Relaxed structures: CaF2

In CaF2, every Ca atom was replaced by Mg, Cd or Hg. Each began in the structure of CaF2, and the atoms and the lattice relaxed within its symmetry.

CaF2 (Pnma), relaxed in r2SCAN (VASP):
{"group": "Pnma", "cell": {"a": 5.937, "b": 3.564, "c": 6.996}, "sites": [["Ca", "4c", 0.2491, 0.25, 0.8878], ["F", "4c", 0.0218, 0.75, 0.6652], ["F", "4c", 0.1428, 0.75, 0.0734]]}

MgF2 (Cmce), relaxed in r2SCAN (VASP):
{"group": "Cmce", "cell": {"a": 3.074, "b": 5.279, "c": 8.763}, "sites": [["F", "8f", 0, 0.1662, 0.6055], ["Mg", "4a", 0, 0, 0]]}

MgF2 (Cmce), relaxed in PBEsol (VASP):
{"group": "Cmce", "cell": {"a": 3.084, "b": 5.314, "c": 9.133}, "sites": [["F", "8f", 0, 0.1664, 0.3982], ["Mg", "4a", 0, 0, 0]]}

CdF2 (Pnma), relaxed in r2SCAN (VASP):
{"group": "Pnma", "cell": {"a": 5.85, "b": 3.561, "c": 6.951}, "sites": [["Cd", "4c", 0.2463, 0.75, 0.3902], ["F", "4c", 0.0172, 0.75, 0.6637], ["F", "4c", 0.1415, 0.75, 0.0773]]}

CdF2 (Pnma), relaxed in PBEsol (VASP):
{"group": "Pnma", "cell": {"a": 5.82, "b": 3.574, "c": 6.966}, "sites": [["Cd", "4c", 0.2448, 0.75, 0.3934], ["F", "4c", 0.0132, 0.75, 0.6618], ["F", "4c", 0.1401, 0.75, 0.0803]]}

HgF2 (Pnma), relaxed in r2SCAN (VASP):
{"group": "Pnma", "cell": {"a": 6.002, "b": 3.658, "c": 7.134}, "sites": [["F", "4c", 0.0213, 0.75, 0.6667], ["F", "4c", 0.1418, 0.75, 0.0759], ["Hg", "4c", 0.2434, 0.75, 0.3873]]}

HgF2 (Pnma), relaxed in PBEsol (VASP):
{"group": "Pnma", "cell": {"a": 5.952, "b": 3.669, "c": 7.16}, "sites": [["F", "4c", 0.0158, 0.75, 0.6638], ["F", "4c", 0.1395, 0.75, 0.0801], ["Hg", "4c", 0.2425, 0.75, 0.3913]]}

HgF2 (Pnma), relaxed in LDA (SIESTA):
{"group": "Pnma", "cell": {"a": 5.836, "b": 3.59, "c": 6.996}, "sites": [["F", "4c", 0.0262, 0.75, 0.674], ["F", "4c", 0.1449, 0.75, 0.0722], ["Hg", "4c", 0.2421, 0.75, 0.3857]]}

CdF2 (Pnma), held on the lattice of CaF2, relaxed in r2SCAN (VASP):
{"group": "Pnma", "cell": {"a": 5.937, "b": 3.564, "c": 6.995}, "sites": [["Cd", "4c", 0.2462, 0.75, 0.3916], ["F", "4c", 0.0149, 0.75, 0.6613], ["F", "4c", 0.1401, 0.75, 0.0787]]}

CdF2 (Pnma), held on the lattice of CaF2, relaxed in PBEsol (VASP):
{"group": "Pnma", "cell": {"a": 5.909, "b": 3.564, "c": 6.962}, "sites": [["Cd", "4c", 0.2451, 0.75, 0.3934], ["F", "4c", 0.0131, 0.75, 0.6606], ["F", "4c", 0.1391, 0.75, 0.0802]]}
